Pd6Au5Cd (P2/m)

Pd6Au5Cd was built from Pd6Au5Ag (P2/m) by replacing Ag by Cd.

We optimised the atoms and lattice with plane-wave PBEsol in our DFT code, keeping the symmetry. For comparison we relaxed it with the machine-learned potential MACE-MPA-0 and r2SCAN (our DFT code).

Computing times, on virtual CPUs of a shared AMD EPYC server
Method | k-points | One run
PBEsol (our DFT code) | 7×6×5 | 83 s on 1 CPU
TM (VASP) | 7×6×5 | not given
r2SCAN (our DFT code) | 7×6×5 | 46 s on 2 CPUs
MACE-MPA-0 | n/a | under 1 s on 1 CPU
One run is the wall time to compute the 12-atom cell from scratch, at fixed geometry with those k-points, plus any analysis of its bands, orbitals and charges, which differs between methods.

The density of states is a broadened average over interpolated bands, and can be 20% or more from the value at the Fermi level itself. A review of the runs doubts the density of states from PBEsol (our DFT code), TM (VASP) and r2SCAN (our DFT code), as the average over energy may be far from the value at the Fermi level itself, and can even change the other way.

The crystal is monoclinic, P2/m (No. 10), with a = 4.804 Å, b = 5.730 Å, c = 6.904 Å, β = 92.5°. Its sites are Pd 2i (0, 0.250, 0), 4o (0.665, 0.250, 0.334); Cd 1d (1/2, 0, 0); Au 1e (1/2, 1/2, 0), 2m (0.164, 0, 0.333), 2n (0.165, 1/2, 0.332).

Formation energy (eV/atom): PBEsol gives −0.157, MACE-MPA-0 gives −0.158, r2SCAN gives −0.188
Volume per atom (Å³): PBEsol gives 15.83, MACE-MPA-0 gives 16.88, r2SCAN gives 16.33
Bulk modulus (GPa): PBEsol gives 180, MACE-MPA-0 gives 135, r2SCAN gives 156
Density of states within 0.4 eV of E_F (states/eV per atom): PBEsol gives 0.73, r2SCAN gives 0.66
Shear modulus (GPa): PBEsol gives 41, MACE-MPA-0 gives 38, r2SCAN gives 30
Debye temperature from elasticity (K): PBEsol gives 221, MACE-MPA-0 gives 213, r2SCAN gives 189
Highest phonon at Γ (cm⁻¹): PBEsol gives 196, MACE-MPA-0 gives 169, r2SCAN gives 185

It has no band gap in PBEsol, and the states at the Fermi level are mainly Pd d. The hybrid HSE06 in our DFT code has no result, as it relaxes the crystal to another structure.

At 0 K, PBEsol finds no imaginary vibration at the zone centre.